Relaxed structures: Cd4ZnSeTe4

In Cd4ZnSeTe4, one Cd atom in 20 (next to 4 Te) was replaced by Al, Ga or In. All runs used one cell of 50 atoms, in which the atoms and the lattice relaxed.

Cd4ZnSeTe4 (I-4m2), relaxed in r2SCAN:
{"group": "I-4m2", "cell": {"a": 4.508, "c": 32.008}, "sites": [["Cd", "4e", 0, 0, 0.2043], ["Cd", "4e", 0, 0, 0.4014], ["Se", "2d", 0, 0.5, 0.75], ["Te", "4f", 0, 0.5, 0.1515], ["Te", "4f", 0, 0.5, 0.5453], ["Zn", "2a", 0, 0, 0]]}

Al substituting for Cd (next to 4 Te) in Cd4ZnSeTe4 (I-4m2), 1 in 20, relaxed in r2SCAN:
50
Lattice="-8.9778 4.5226 0 -4.4896 -9.0465 0 2.2441 -6.7845 16.0186" pbc="T T T"
Zn -8.954 -4.496 0.023
Zn -4.529 -4.505 0.009
Zn -8.978 -0.001 0
Zn -4.449 -0.018 0.009
Zn -0.024 -0.028 0.023
Te -8.864 -6.787 1.537
Te -4.604 -6.783 1.537
Te -9.028 -2.25 1.458
Te -4.489 -2.262 1.453
Te -8.928 2.249 1.458
Al -6.734 -6.785 3.142
Cd -6.759 -2.291 3.125
Cd -2.219 -2.233 3.125
Cd -2.271 -6.748 3.212
Cd -6.708 2.224 3.212
Te -6.729 -8.908 4.724
Te -6.739 -4.662 4.724
Te -11.223 -4.524 4.835
Te -2.242 -4.462 4.846
Te -6.736 -0.062 4.846
Cd -8.978 -9.019 6.548
Cd -4.489 -4.551 6.548
Cd -4.484 -9.011 6.553
Cd -8.984 -4.559 6.553
Cd 0 -4.523 6.575
Se -4.489 -2.262 7.948
Se -4.511 -11.284 7.973
Se -8.971 -6.79 8.013
Se -4.497 -6.78 8.013
Se -8.957 -2.286 7.973
Cd -11.245 -6.78 9.462
Cd -6.734 -6.785 9.508
Cd -2.223 -6.791 9.462
Cd -6.717 -2.263 9.46
Cd -2.261 -2.26 9.46
Te -11.216 -9.048 11.149
Te -2.252 -4.523 11.149
Te -6.734 -9.057 11.175
Te -2.245 -9.046 11.158
Te -6.734 -4.513 11.175
Cd -4.49 -13.57 12.842
Cd -8.981 -9.062 12.876
Cd -0.009 -9.074 12.874
Cd -4.481 -9.018 12.874
Cd -4.487 -4.508 12.876
Te -8.979 -11.308 14.62
Te -4.5 -11.306 14.557
Te -9.002 -6.808 14.597
Te -4.466 -6.762 14.597
Te 0.01 -6.786 14.557

Al substituting for Cd (next to 4 Te) in Cd4ZnSeTe4 (I-4m2), 1 in 20, relaxed in PBEsol:
50
Lattice="-8.8802 4.483 0 -4.4407 -8.9671 0 2.2197 -6.725 15.8679" pbc="T T T"
Zn -8.859 -4.459 0.023
Zn -4.477 -4.467 0.01
Zn -8.88 0 0.003
Zn -4.403 -0.017 0.01
Zn -0.022 -0.025 0.023
Te -8.93 -2.231 1.444
Te -4.44 -2.242 1.44
Te -8.831 2.23 1.444
Te -8.784 -6.727 1.508
Te -4.537 -6.724 1.508
Al -6.661 -6.725 3.112
Cd -6.686 -2.273 3.1
Cd -2.195 -2.21 3.1
Cd -2.246 -6.689 3.183
Cd -6.635 2.205 3.183
Te -6.655 -8.842 4.691
Te -6.666 -4.609 4.691
Te -11.101 -4.484 4.784
Te -2.216 -4.424 4.796
Te -6.664 -0.06 4.796
Cd -8.882 -8.94 6.487
Cd -4.433 -8.933 6.493
Cd -8.889 -4.518 6.493
Cd -4.439 -4.511 6.487
Cd 0 -4.483 6.512
Se -4.46 -11.187 7.899
Se -8.874 -6.73 7.939
Se -4.447 -6.721 7.939
Se -8.862 -2.264 7.899
Se -4.44 -2.242 7.874
Cd -11.123 -6.721 9.379
Cd -6.661 -6.725 9.421
Cd -2.199 -6.73 9.379
Cd -6.644 -2.243 9.374
Cd -2.237 -2.241 9.374
Te -11.094 -8.969 11.046
Te -2.228 -4.482 11.046
Te -6.659 -8.978 11.068
Te -2.221 -8.967 11.054
Te -6.662 -4.473 11.068
Cd -4.441 -13.45 12.723
Cd -8.882 -8.981 12.754
Cd -0.009 -8.993 12.754
Cd -4.433 -8.94 12.754
Cd -4.44 -4.47 12.754
Te -4.451 -11.207 14.414
Te 0.01 -6.727 14.414
Te -8.881 -11.209 14.473
Te -8.902 -6.747 14.452
Te -4.42 -6.704 14.452

Ga substituting for Cd (next to 4 Te) in Cd4ZnSeTe4 (I-4m2), 1 in 20, relaxed in r2SCAN:
50
Lattice="-9.0173 4.504 0 -4.5068 -9.0045 0 2.2552 -6.7543 16.0209" pbc="T T T"
Zn -9.008 -4.497 0.006
Zn -4.518 -4.496 0.001
Zn -9.017 0.001 0.001
Zn -4.497 -0.005 0.001
Zn -0.008 -0.004 0.006
Te -8.976 -6.755 1.494
Te -4.546 -6.751 1.494
Te -9.027 -2.25 1.455
Te -4.508 -2.251 1.456
Te -9.006 2.253 1.455
Ga -6.761 -6.753 3.125
Cd -2.25 -6.734 3.182
Cd -6.769 -2.29 3.15
Cd -2.247 -2.211 3.15
Cd -6.765 2.233 3.182
Te -6.762 -8.907 4.801
Te -6.76 -4.599 4.801
Te -2.253 -4.464 4.849
Te -6.763 -0.037 4.849
Te -11.27 -4.501 4.853
Cd -9.015 -8.988 6.544
Cd -4.509 -8.992 6.546
Cd -9.014 -4.513 6.546
Cd -4.508 -4.518 6.544
Cd 0.001 -4.503 6.553
Se -4.509 -11.248 7.998
Se -9.01 -6.751 8.015
Se -4.513 -6.755 8.015
Se -9.013 -2.258 7.998
Se -4.508 -2.251 7.978
Cd -11.276 -6.752 9.468
Cd -6.761 -6.753 9.487
Cd -2.247 -6.753 9.468
Cd -6.754 -2.253 9.457
Cd -2.262 -2.249 9.457
Te -11.267 -9.007 11.165
Te -6.761 -9.01 11.176
Te -2.253 -9.005 11.17
Te -6.762 -4.496 11.176
Te -2.256 -4.498 11.165
Cd -4.506 -13.507 12.851
Cd -9.016 -9.01 12.865
Cd -4.504 -8.995 12.867
Cd -0.001 -9.015 12.867
Cd -4.506 -4.495 12.865
Te -9.015 -11.255 14.594
Te -4.509 -11.258 14.573
Te -9.022 -6.762 14.586
Te 0.003 -6.752 14.573
Te -4.501 -6.743 14.586

Ga substituting for Cd (next to 4 Te) in Cd4ZnSeTe4 (I-4m2), 1 in 20, relaxed in PBEsol:
50
Lattice="-8.9367 4.4586 0 -4.4663 -8.9133 0 2.2352 -6.686 15.8673" pbc="T T T"
Zn -8.925 -4.451 0.005
Zn -4.481 -4.451 0.001
Zn -4.454 -0.005 0.001
Zn -0.01 -0.004 0.005
Te -8.95 -2.226 1.443
Te -4.468 -2.228 1.446
Te -8.922 2.23 1.443
Te -8.896 -6.686 1.489
Te -4.505 -6.682 1.489
Ga -6.701 -6.684 3.096
Cd -6.71 -2.27 3.115
Cd -2.225 -2.185 3.115
Cd -2.229 -6.663 3.156
Cd -6.706 2.207 3.156
Te -6.702 -8.817 4.756
Te -6.7 -4.552 4.756
Te -11.169 -4.455 4.805
Te -2.23 -4.413 4.801
Te -6.705 -0.043 4.801
Cd -8.939 -8.893 6.476
Cd -4.466 -8.895 6.48
Cd -8.935 -4.473 6.48
Cd -4.463 -4.475 6.476
Cd 0.001 -4.457 6.49
Se -4.47 -11.13 7.919
Se -8.929 -6.684 7.942
Se -4.473 -6.684 7.942
Se -8.931 -2.239 7.919
Se -4.468 -2.228 7.897
Cd -11.178 -6.685 9.379
Cd -6.701 -6.684 9.402
Cd -2.223 -6.684 9.379
Cd -6.692 -2.23 9.365
Cd -2.243 -2.226 9.365
Te -11.164 -8.917 11.06
Te -6.699 -8.92 11.072
Te -2.232 -8.914 11.064
Te -2.237 -4.452 11.06
Te -6.702 -4.448 11.072
Cd -4.466 -13.37 12.723
Cd -8.935 -8.92 12.74
Cd -4.462 -8.902 12.743
Cd -0.003 -8.926 12.743
Cd -4.467 -4.448 12.74
Te -4.469 -11.145 14.43
Te -8.943 -6.695 14.446
Te -4.459 -6.673 14.446
Te 0.004 -6.682 14.43
Te -8.934 -11.141 14.456
Zn -6.701 -6.684 15.865

In substituting for Cd (next to 4 Te) in Cd4ZnSeTe4 (I-4m2), 1 in 20, relaxed in r2SCAN:
50
Lattice="-9.0409 4.5146 0 -4.518 -9.0243 0 2.2615 -6.7694 16.0732" pbc="T T T"
Te -9.096 -6.767 1.421
Te -4.461 -6.768 1.421
Te -9.031 -2.255 1.446
Te -9.049 2.259 1.446
Te -4.519 -2.255 1.452
In -6.778 -6.767 3.159
Cd -2.261 -2.262 3.155
Cd -11.262 -2.25 3.187
Cd -6.778 -2.249 3.155
Cd -6.818 2.254 3.187
Te -6.78 -9.054 4.914
Te -11.299 -4.51 4.874
Te -6.776 -4.481 4.914
Te -2.257 -4.505 4.869
Te -6.782 -0.006 4.869
Cd -9.068 -9.022 6.602
Cd -4.492 -9.029 6.604
Cd -9.065 -4.506 6.604
Cd -4.489 -4.513 6.602
Cd 0.001 -4.513 6.577
Se -4.507 -11.288 8.045
Se -9.037 -6.764 8.047
Se -4.52 -6.771 8.047
Se -4.519 -2.255 8.045
Se -9.05 -2.247 8.045
Cd -11.297 -6.772 9.513
Cd -6.778 -6.767 9.511
Cd -2.26 -6.763 9.513
Cd -6.783 -2.26 9.499
Cd -2.256 -2.25 9.499
Te -11.301 -9.029 11.207
Te -6.778 -9.024 11.207
Te -2.258 -9.025 11.207
Te -6.779 -4.511 11.207
Te -2.256 -4.506 11.207
Cd -4.517 -13.537 12.896
Cd -9.041 -9.02 12.891
Cd -4.519 -9.025 12.895
Cd 0.003 -9.024 12.895
Cd -4.515 -4.515 12.891
Te -9.037 -11.28 14.603
Te -4.516 -11.282 14.615
Te -9.032 -6.765 14.61
Te -4.525 -6.77 14.61
Te 0 -6.767 14.615
Zn -6.781 -11.26 16.043
Zn -2.25 -11.259 16.042
Zn -2.266 -6.791 16.042
Zn -6.776 -2.275 16.043
Zn -6.778 -6.767 16.063

In substituting for Cd (next to 4 Te) in Cd4ZnSeTe4 (I-4m2), 1 in 20, relaxed in PBEsol:
50
Lattice="-8.9605 4.4676 0 -4.4781 -8.931 0 2.2412 -6.6993 15.9152" pbc="T T T"
Te -9.014 -6.698 1.417
Te -4.423 -6.697 1.417
Te -8.956 -2.23 1.436
Te -4.479 -2.232 1.441
Te -8.963 2.233 1.436
In -6.718 -6.698 3.128
Cd -6.72 -2.229 3.117
Cd -2.238 -2.236 3.117
Cd -11.163 -2.223 3.161
Cd -6.756 2.226 3.161
Te -11.199 -4.464 4.826
Te -2.234 -4.45 4.82
Te -6.725 -0.014 4.82
Te -6.72 -8.959 4.862
Te -6.717 -4.436 4.862
Cd -8.991 -8.924 6.53
Cd -4.451 -8.927 6.535
Cd -8.986 -4.468 6.535
Cd -4.446 -4.471 6.53
Cd 0.001 -4.466 6.513
Se -4.471 -11.166 7.963
Se -8.956 -6.697 7.972
Se -4.481 -6.698 7.972
Se -8.966 -2.229 7.963
Se -4.479 -2.232 7.959
Cd -11.2 -6.702 9.419
Cd -6.718 -6.698 9.424
Cd -2.237 -6.693 9.419
Cd -6.721 -2.237 9.404
Cd -2.238 -2.227 9.404
Te -11.199 -8.937 11.098
Te -6.718 -8.932 11.102
Te -2.238 -8.931 11.099
Te -6.719 -4.463 11.102
Te -2.238 -4.458 11.098
Cd -4.477 -13.397 12.763
Cd -8.961 -8.929 12.764
Cd -4.477 -8.929 12.767
Cd 0.001 -8.933 12.767
Cd -4.476 -4.466 12.764
Te -8.958 -11.163 14.464
Te -4.477 -11.166 14.468
Te -8.955 -6.698 14.468
Te -4.482 -6.697 14.468
Te 0.001 -6.696 14.468
Zn -6.718 -11.142 15.886
Zn -2.235 -11.141 15.883
Zn -6.718 -6.698 15.902
Zn -2.241 -6.721 15.883
Zn -6.719 -2.254 15.886
